Relaxed structures: AgCuNiSn

In AgCuNiSn, every Ni atom was replaced by Co, Pd, Pt or Au. Each began in the structure of AgCuNiSn, and the atoms and the lattice relaxed within its symmetry.

AgCuNiSn (F-43m), unstable to distortion according to a learned potential, relaxed in PBEsol (VASP):
{"group": "F-43m", "cell": {"a": 6.19}, "sites": [["Ag", "4d", 0.25, 0.25, 0.75], ["Cu", "4a", 0, 0, 0], ["Ni", "4c", 0.25, 0.25, 0.25], ["Sn", "4b", 0, 0, 0.5]]}

AgCuCoSn (F-43m), spin-polarized, unstable to distortion according to a learned potential, relaxed in LDA (SIESTA) (doubtful):
{"group": "F-43m", "cell": {"a": 6.124}, "sites": [["Ag", "4d", 0.25, 0.25, 0.75], ["Co", "4c", 0.25, 0.25, 0.25], ["Cu", "4a", 0, 0, 0], ["Sn", "4b", 0, 0, 0.5]]}

AgCuPtSn (F-43m), unstable to distortion according to a learned potential, relaxed in LDA (SIESTA):
{"group": "F-43m", "cell": {"a": 6.313}, "sites": [["Ag", "4d", 0.25, 0.25, 0.75], ["Cu", "4a", 0, 0, 0], ["Pt", "4c", 0.25, 0.25, 0.25], ["Sn", "4b", 0, 0, 0.5]]}

AgCuPdSn (F-43m), held on the lattice of AgCuNiSn, relaxed in PBEsol (VASP):
{"group": "F-43m", "cell": {"a": 6.19}, "sites": [["Ag", "4d", 0.25, 0.25, 0.75], ["Cu", "4a", 0, 0, 0], ["Pd", "4c", 0.25, 0.25, 0.25], ["Sn", "4b", 0, 0, 0.5]]}

AgCuPdSn (F-43m), held on the lattice of AgCuNiSn, relaxed in LDA (SIESTA):
{"group": "F-43m", "cell": {"a": 6.143}, "sites": [["Ag", "4d", 0.25, 0.25, 0.75], ["Cu", "4a", 0, 0, 0], ["Pd", "4c", 0.25, 0.25, 0.25], ["Sn", "4b", 0, 0, 0.5]]}
